Relaxed structures: Rh14CuAl

One point defect at a time was put into Rh14CuAl: Rh vacancy (site 1 of 5); Cu-on-Rh antisite (site 2 of 5). The perfect cell has 32 atoms. Its lattice was held, and the atoms relaxed.

A neutral Rh vacancy (site 1 of 5) in Rh14CuAl (P4/mmm), 32-atom cell, relaxed in r2SCAN:
{"group": "I4/mmm", "cell": {"a": 7.587, "c": 15.139}, "sites": [["Al", "4d", 0, 0.5, 0.25], ["Cu", "4e", 0, 0, 0.2483], ["Rh", "2b", 0, 0, 0.5], ["Rh", "4c", 0, 0.5, 0], ["Rh", "8f", 0.25, 0.25, 0.25], ["Rh", "8h", 0.2456, 0.2456, 0], ["Rh", "16n", 0, 0.2484, 0.1231], ["Rh", "16n", 0, 0.2486, 0.3744]]}

A neutral Rh vacancy (site 1 of 5) in Rh14CuAl (P4/mmm), 32-atom cell, relaxed in PBEsol:
{"group": "I4/mmm", "cell": {"a": 7.548, "c": 15.071}, "sites": [["Al", "4d", 0, 0.5, 0.25], ["Cu", "4e", 0, 0, 0.2484], ["Rh", "2b", 0, 0, 0.5], ["Rh", "4c", 0, 0.5, 0], ["Rh", "8f", 0.25, 0.25, 0.25], ["Rh", "8h", 0.2459, 0.2459, 0], ["Rh", "16n", 0, 0.248, 0.123], ["Rh", "16n", 0, 0.2485, 0.3748]]}

A neutral Cu-on-Rh antisite (site 2 of 5) in Rh14CuAl (P4/mmm), 32-atom cell, relaxed in r2SCAN:
{"group": "I4/mmm", "cell": {"a": 7.587, "c": 15.139}, "sites": [["Al", "4e", 0, 0, 0.249], ["Cu", "2a", 0, 0, 0], ["Cu", "4d", 0, 0.5, 0.25], ["Rh", "2b", 0, 0, 0.5], ["Rh", "4c", 0, 0.5, 0], ["Rh", "8f", 0.25, 0.25, 0.25], ["Rh", "8h", 0.2484, 0.2484, 0], ["Rh", "16n", 0, 0.2492, 0.375], ["Rh", "16n", 0, 0.2508, 0.1243]]}

A neutral Cu-on-Rh antisite (site 2 of 5) in Rh14CuAl (P4/mmm), 32-atom cell, relaxed in PBEsol:
{"group": "I4/mmm", "cell": {"a": 7.548, "c": 15.071}, "sites": [["Al", "4e", 0, 0, 0.2491], ["Cu", "2a", 0, 0, 0], ["Cu", "4d", 0, 0.5, 0.25], ["Rh", "2b", 0, 0, 0.5], ["Rh", "4c", 0, 0.5, 0], ["Rh", "8f", 0.25, 0.25, 0.25], ["Rh", "8h", 0.2486, 0.2486, 0], ["Rh", "16n", 0, 0.2494, 0.3752], ["Rh", "16n", 0, 0.2511, 0.1242]]}
